Relaxed structures: TaNbMo6

In TaNbMo6, one Nb atom in 4 was replaced by Cr, Hf or W. All runs used one cell of 32 atoms, in which the atoms and the lattice relaxed.

TaNbMo6 (P4/mmm), relaxed in r2SCAN+rVV10:
{"group": "P4/mmm", "cell": {"a": 4.49, "c": 6.351}, "sites": [["Mo", "1b", 0, 0, 0.5], ["Mo", "1c", 0.5, 0.5, 0], ["Mo", "4i", 0, 0.5, 0.2504], ["Nb", "1d", 0.5, 0.5, 0.5], ["Ta", "1a", 0, 0, 0]]}

Cr substituting for Nb in TaNbMo6 (P4/mmm), 1 in 4, relaxed in r2SCAN:
{"group": "I4/mmm", "cell": {"a": 8.969, "c": 12.684}, "sites": [["Cr", "2a", 0, 0, 0], ["Mo", "4d", 0, 0.5, 0.25], ["Mo", "4e", 0, 0, 0.2483], ["Mo", "8h", 0.2483, 0.2483, 0], ["Mo", "16n", 0, 0.2459, 0.1228], ["Mo", "16n", 0, 0.2509, 0.3748], ["Nb", "2b", 0, 0, 0.5], ["Nb", "4c", 0, 0.5, 0], ["Ta", "8f", 0.25, 0.25, 0.25]]}

Cr substituting for Nb in TaNbMo6 (P4/mmm), 1 in 4, relaxed in PBEsol:
{"group": "I4/mmm", "cell": {"a": 8.91, "c": 12.601}, "sites": [["Cr", "2a", 0, 0, 0], ["Mo", "4d", 0, 0.5, 0.25], ["Mo", "4e", 0, 0, 0.2483], ["Mo", "8h", 0.2483, 0.2483, 0], ["Mo", "16n", 0, 0.2461, 0.1228], ["Mo", "16n", 0, 0.2508, 0.3749], ["Nb", "2b", 0, 0, 0.5], ["Nb", "4c", 0, 0.5, 0], ["Ta", "8f", 0.25, 0.25, 0.25]]}

Cr substituting for Nb in TaNbMo6 (P4/mmm), 1 in 4, relaxed in r2SCAN+rVV10:
{"group": "I4/mmm", "cell": {"a": 8.947, "c": 12.653}, "sites": [["Cr", "2a", 0, 0, 0], ["Mo", "4d", 0, 0.5, 0.25], ["Mo", "4e", 0, 0, 0.2483], ["Mo", "8h", 0.2483, 0.2483, 0], ["Mo", "16n", 0, 0.2459, 0.1228], ["Mo", "16n", 0, 0.2509, 0.3748], ["Nb", "2b", 0, 0, 0.5], ["Nb", "4c", 0, 0.5, 0], ["Ta", "8f", 0.25, 0.25, 0.25]]}

Hf substituting for Nb in TaNbMo6 (P4/mmm), 1 in 4, relaxed in r2SCAN:
{"group": "I4/mmm", "cell": {"a": 9.016, "c": 12.751}, "sites": [["Hf", "2a", 0, 0, 0], ["Mo", "4d", 0, 0.5, 0.25], ["Mo", "4e", 0, 0, 0.2498], ["Mo", "8h", 0.2499, 0.2499, 0], ["Mo", "16n", 0, 0.2492, 0.3756], ["Mo", "16n", 0, 0.2528, 0.1262], ["Nb", "2b", 0, 0, 0.5], ["Nb", "4c", 0, 0.5, 0], ["Ta", "8f", 0.25, 0.25, 0.25]]}

Hf substituting for Nb in TaNbMo6 (P4/mmm), 1 in 4, relaxed in PBEsol:
{"group": "I4/mmm", "cell": {"a": 8.956, "c": 12.664}, "sites": [["Hf", "2b", 0, 0, 0.5], ["Mo", "4d", 0, 0.5, 0.25], ["Mo", "4e", 0, 0, 0.2501], ["Mo", "8h", 0.25, 0.25, 0.5], ["Mo", "16n", 0, 0.2493, 0.1244], ["Mo", "16n", 0, 0.2526, 0.374], ["Nb", "2a", 0, 0, 0], ["Nb", "4c", 0, 0.5, 0], ["Ta", "8f", 0.25, 0.25, 0.25]]}

Hf substituting for Nb in TaNbMo6 (P4/mmm), 1 in 4, relaxed in r2SCAN+rVV10:
{"group": "I4/mmm", "cell": {"a": 8.994, "c": 12.719}, "sites": [["Hf", "2b", 0, 0, 0.5], ["Mo", "4d", 0, 0.5, 0.25], ["Mo", "4e", 0, 0, 0.2502], ["Mo", "8h", 0.2499, 0.2499, 0.5], ["Mo", "16n", 0, 0.2492, 0.1245], ["Mo", "16n", 0, 0.2527, 0.3739], ["Nb", "2a", 0, 0, 0], ["Nb", "4c", 0, 0.5, 0], ["Ta", "8f", 0.25, 0.25, 0.25]]}

W substituting for Nb in TaNbMo6 (P4/mmm), 1 in 4, relaxed in r2SCAN:
{"group": "I4/mmm", "cell": {"a": 8.991, "c": 12.715}, "sites": [["Mo", "4d", 0, 0.5, 0.25], ["Mo", "4e", 0, 0, 0.2494], ["Mo", "8h", 0.2494, 0.2494, 0], ["Mo", "16n", 0, 0.2484, 0.124], ["Mo", "16n", 0, 0.2504, 0.375], ["Nb", "2b", 0, 0, 0.5], ["Nb", "4c", 0, 0.5, 0], ["Ta", "8f", 0.25, 0.25, 0.25], ["W", "2a", 0, 0, 0]]}

W substituting for Nb in TaNbMo6 (P4/mmm), 1 in 4, relaxed in PBEsol:
{"group": "I4/mmm", "cell": {"a": 8.932, "c": 12.633}, "sites": [["Mo", "4d", 0, 0.5, 0.25], ["Mo", "4e", 0, 0, 0.2494], ["Mo", "8h", 0.2494, 0.2494, 0], ["Mo", "16n", 0, 0.2487, 0.1241], ["Mo", "16n", 0, 0.2503, 0.3751], ["Nb", "2b", 0, 0, 0.5], ["Nb", "4c", 0, 0.5, 0], ["Ta", "8f", 0.25, 0.25, 0.25], ["W", "2a", 0, 0, 0]]}

W substituting for Nb in TaNbMo6 (P4/mmm), 1 in 4, relaxed in r2SCAN+rVV10:
{"group": "I4/mmm", "cell": {"a": 8.969, "c": 12.684}, "sites": [["Mo", "4d", 0, 0.5, 0.25], ["Mo", "4e", 0, 0, 0.2494], ["Mo", "8h", 0.2494, 0.2494, 0], ["Mo", "16n", 0, 0.2485, 0.1241], ["Mo", "16n", 0, 0.2504, 0.375], ["Nb", "2b", 0, 0, 0.5], ["Nb", "4c", 0, 0.5, 0], ["Ta", "8f", 0.25, 0.25, 0.25], ["W", "2a", 0, 0, 0]]}
